Relaxed structures: Sc3Hf2TaIr6

In Sc3Hf2TaIr6, every Ir atom was replaced by Co, Ru or Pt. Each began in the structure of Sc3Hf2TaIr6, and the atoms and the lattice relaxed within its symmetry.

Sc3Hf2TaIr6 (Cmmm), relaxed in r2SCAN+rVV10 (our DFT code):
{"group": "Cmmm", "cell": {"a": 4.35, "b": 13.039, "c": 7.047}, "sites": [["Hf", "4j", 0, 0.3337, 0.5], ["Ir", "4l", 0, 0.5, 0.2584], ["Ir", "8n", 0, 0.1647, 0.2553], ["Sc", "2a", 0, 0, 0], ["Sc", "4i", 0, 0.3336, 0], ["Ta", "2d", 0, 0, 0.5]]}

Sc3Hf2TaIr6 (Cmmm), relaxed in optB88-vdW (SIESTA):
{"group": "Cmmm", "cell": {"a": 4.391, "b": 13.174, "c": 7.043}, "sites": [["Hf", "4j", 0, 0.3345, 0.5], ["Ir", "4l", 0, 0.5, 0.2535], ["Ir", "8n", 0, 0.1651, 0.2531], ["Sc", "2a", 0, 0, 0], ["Sc", "4i", 0, 0.3335, 0], ["Ta", "2d", 0, 0, 0.5]]}

Sc3Hf2TaCo6 (Cmmm), spin-polarized, relaxed in PBEsol (our DFT code):
{"group": "Cmmm", "cell": {"a": 4.358, "b": 13.086, "c": 6.231}, "sites": [["Co", "4l", 0, 0.5, 0.2687], ["Co", "8n", 0, 0.1615, 0.2628], ["Hf", "4j", 0, 0.3333, 0.5], ["Sc", "2a", 0, 0, 0], ["Sc", "4i", 0, 0.3331, 0], ["Ta", "2d", 0, 0, 0.5]]}

Sc3Hf2TaCo6 (Cmmm), spin-polarized, relaxed in r2SCAN+rVV10 (our DFT code):
{"group": "Cmmm", "cell": {"a": 4.418, "b": 13.265, "c": 6.286}, "sites": [["Co", "4l", 0, 0.5, 0.2674], ["Co", "8n", 0, 0.1625, 0.2626], ["Hf", "4j", 0, 0.3334, 0.5], ["Sc", "2a", 0, 0, 0], ["Sc", "4i", 0, 0.3329, 0], ["Ta", "2d", 0, 0, 0.5]]}

Sc3Hf2TaCo6 (Cmmm), spin-polarized, relaxed in HSE06 (our DFT code):
{"group": "Cmmm", "cell": {"a": 4.492, "b": 13.487, "c": 6.379}, "sites": [["Co", "4l", 0, 0.5, 0.2655], ["Co", "8n", 0, 0.163, 0.2611], ["Hf", "4j", 0, 0.3341, 0.5], ["Sc", "2a", 0, 0, 0], ["Sc", "4i", 0, 0.3329, 0], ["Ta", "2d", 0, 0, 0.5]]}

Sc3Hf2TaRu6 (Cmmm), relaxed in PBEsol (our DFT code):
{"group": "Cmmm", "cell": {"a": 4.491, "b": 13.468, "c": 6.366}, "sites": [["Hf", "4j", 0, 0.3333, 0.5], ["Ru", "4l", 0, 0.5, 0.259], ["Ru", "8n", 0, 0.1639, 0.2561], ["Sc", "2a", 0, 0, 0], ["Sc", "4i", 0, 0.3333, 0], ["Ta", "2d", 0, 0, 0.5]]}

Sc3Hf2TaRu6 (Cmmm), relaxed in r2SCAN+rVV10 (our DFT code):
{"group": "Cmmm", "cell": {"a": 4.509, "b": 13.515, "c": 6.394}, "sites": [["Hf", "4j", 0, 0.3333, 0.5], ["Ru", "4l", 0, 0.5, 0.2598], ["Ru", "8n", 0, 0.1639, 0.2568], ["Sc", "2a", 0, 0, 0], ["Sc", "4i", 0, 0.3333, 0], ["Ta", "2d", 0, 0, 0.5]]}

Sc3Hf2TaRu6 (Cmmm), relaxed in HSE06 (our DFT code):
{"group": "Cmmm", "cell": {"a": 4.518, "b": 13.535, "c": 6.403}, "sites": [["Hf", "4j", 0, 0.3333, 0.5], ["Ru", "4l", 0, 0.5, 0.2608], ["Ru", "8n", 0, 0.1637, 0.2575], ["Sc", "2a", 0, 0, 0], ["Sc", "4i", 0, 0.3334, 0], ["Ta", "2d", 0, 0, 0.5]]}

Sc3Hf2TaPt6 (Cmmm), unstable to distortion according to a learned potential, relaxed in PBEsol (our DFT code):
{"group": "Cmmm", "cell": {"a": 4.523, "b": 13.346, "c": 6.903}, "sites": [["Hf", "4j", 0, 0.3486, 0.5], ["Pt", "4l", 0, 0.5, 0.2164], ["Pt", "8n", 0, 0.1707, 0.2705], ["Sc", "2a", 0, 0, 0], ["Sc", "4i", 0, 0.3291, 0], ["Ta", "2d", 0, 0, 0.5]]}

Sc3Hf2TaPt6 (Cmmm), unstable to distortion according to a learned potential, relaxed in r2SCAN+rVV10 (our DFT code):
{"group": "Cmmm", "cell": {"a": 4.55, "b": 13.351, "c": 6.941}, "sites": [["Hf", "4j", 0, 0.3487, 0.5], ["Pt", "4l", 0, 0.5, 0.2146], ["Pt", "8n", 0, 0.1706, 0.2743], ["Sc", "2a", 0, 0, 0], ["Sc", "4i", 0, 0.3285, 0], ["Ta", "2d", 0, 0, 0.5]]}

Sc3Hf2TaPt6 (Cmmm), unstable to distortion according to a learned potential, relaxed in HSE06 (our DFT code):
{"group": "Cmmm", "cell": {"a": 4.618, "b": 13.393, "c": 6.972}, "sites": [["Hf", "4j", 0, 0.3456, 0.5], ["Pt", "4l", 0, 0.5, 0.213], ["Pt", "8n", 0, 0.1688, 0.2836], ["Sc", "2a", 0, 0, 0], ["Sc", "4i", 0, 0.328, 0], ["Ta", "2d", 0, 0, 0.5]]}

Sc3Hf2TaPt6 (Cmmm), unstable to distortion according to a learned potential, relaxed in optB88-vdW (SIESTA):
{"group": "Cmmm", "cell": {"a": 4.572, "b": 13.532, "c": 6.947}, "sites": [["Hf", "4j", 0, 0.3485, 0.5], ["Pt", "4l", 0, 0.5, 0.2183], ["Pt", "8n", 0, 0.1704, 0.2664], ["Sc", "2a", 0, 0, 0], ["Sc", "4i", 0, 0.3296, 0], ["Ta", "2d", 0, 0, 0.5]]}

Sc3Hf2TaCo6 (Cmmm), held on the lattice of Sc3Hf2TaIr6, spin-polarized, relaxed in r2SCAN (our DFT code):
{"group": "Cmmm", "cell": {"a": 4.367, "b": 13.086, "c": 7.067}, "sites": [["Co", "4l", 0, 0.5, 0.2774], ["Co", "8n", 0, 0.1623, 0.2705], ["Hf", "4j", 0, 0.3339, 0.5], ["Sc", "2a", 0, 0, 0], ["Sc", "4i", 0, 0.3331, 0], ["Ta", "2d", 0, 0, 0.5]]}

Sc3Hf2TaCo6 (Cmmm), held on the lattice of Sc3Hf2TaIr6, spin-polarized, relaxed in PBEsol (our DFT code):
{"group": "Cmmm", "cell": {"a": 4.326, "b": 12.991, "c": 7.035}, "sites": [["Co", "4l", 0, 0.5, 0.2863], ["Co", "8n", 0, 0.161, 0.2746], ["Hf", "4j", 0, 0.3337, 0.5], ["Sc", "2a", 0, 0, 0], ["Sc", "4i", 0, 0.3343, 0], ["Ta", "2d", 0, 0, 0.5]]}

Sc3Hf2TaCo6 (Cmmm), held on the lattice of Sc3Hf2TaIr6, spin-polarized, relaxed in r2SCAN+rVV10 (our DFT code):
{"group": "Cmmm", "cell": {"a": 4.35, "b": 13.036, "c": 7.051}, "sites": [["Co", "4l", 0, 0.5, 0.2769], ["Co", "8n", 0, 0.1624, 0.2702], ["Hf", "4j", 0, 0.3338, 0.5], ["Sc", "2a", 0, 0, 0], ["Sc", "4i", 0, 0.3331, 0], ["Ta", "2d", 0, 0, 0.5]]}

Sc3Hf2TaCo6 (Cmmm), held on the lattice of Sc3Hf2TaIr6, spin-polarized, relaxed in HSE06 (our DFT code):
{"group": "Cmmm", "cell": {"a": 4.362, "b": 13.065, "c": 7.069}, "sites": [["Co", "4l", 0, 0.5, 0.2699], ["Co", "8n", 0, 0.1632, 0.2647], ["Hf", "4j", 0, 0.3344, 0.5], ["Sc", "2a", 0, 0, 0], ["Sc", "4i", 0, 0.333, 0], ["Ta", "2d", 0, 0, 0.5]]}
